Tetragonal Ti2RuAl5 from first principles

Ti2RuAl5 was derived from W2RuAl5 (P4/mmm; itself made from W2CuAl5 by substitution) by replacing W by Ti.

Method
Structure relaxed by r2SCAN in our DFT code. Relaxed separately: PBEsol (our DFT code) and the machine-learned potential MACE-MPA-0.

Computing times, on virtual CPUs of a shared Intel Xeon (Granite Rapids) server
Method | k-points | One run
r2SCAN (our DFT code) | 10×10×5 | 71 s on 1 CPU
r2SCAN (VASP) | 10×10×5 | not given
PBEsol (our DFT code) | 10×10×5 | 30 s on 1 CPU
LAK (VASP) | 10×10×5 | not given
MACE-MPA-0 | n/a | under 1 s on 1 CPU
One run is the wall time to compute the 8-atom cell from scratch, at fixed geometry with those k-points, plus any analysis of its bands, orbitals and charges, which differs between methods.

The density of states is a broadened average over interpolated bands, and can be 20% or more from the value at the Fermi level itself.

Structure
data_Ti2RuAl5
_symmetry_space_group_name_H-M 'P4/mmm'
_symmetry_Int_Tables_number 123
_cell_length_a 3.842
_cell_length_b 3.842
_cell_length_c 8.257
_cell_angle_alpha 90
_cell_angle_beta 90
_cell_angle_gamma 90
loop_
_atom_site_label
_atom_site_fract_x
_atom_site_fract_y
_atom_site_fract_z
Al1 0 0.5 0.2579
Al2 0.5 0.5 0
Ru1 0 0 0.5
Ti1 0 0 0
Ti2 0.5 0.5 0.5

Properties
Formation energy (eV/atom): r2SCAN gives −0.386, PBEsol gives −0.347, MACE-MPA-0 gives −0.376
Volume per atom (Å³): r2SCAN gives 15.24, PBEsol gives 15.11, MACE-MPA-0 gives 15.36
Bulk modulus (GPa): PBEsol gives 128, MACE-MPA-0 gives 133
Density of states at E_F (states/eV per atom): r2SCAN gives 0.80, PBEsol gives 0.85
Shear modulus (GPa): PBEsol gives 65, MACE-MPA-0 gives 54
Debye temperature from elasticity (K): PBEsol gives 506, MACE-MPA-0 gives 464
Highest phonon at Γ (cm⁻¹): PBEsol gives 352, MACE-MPA-0 gives 328

It has no band gap in r2SCAN.

Stability
At 0 K, MACE-MPA-0 finds it unstable, with imaginary vibration at the zone centre (down to 38i cm⁻¹).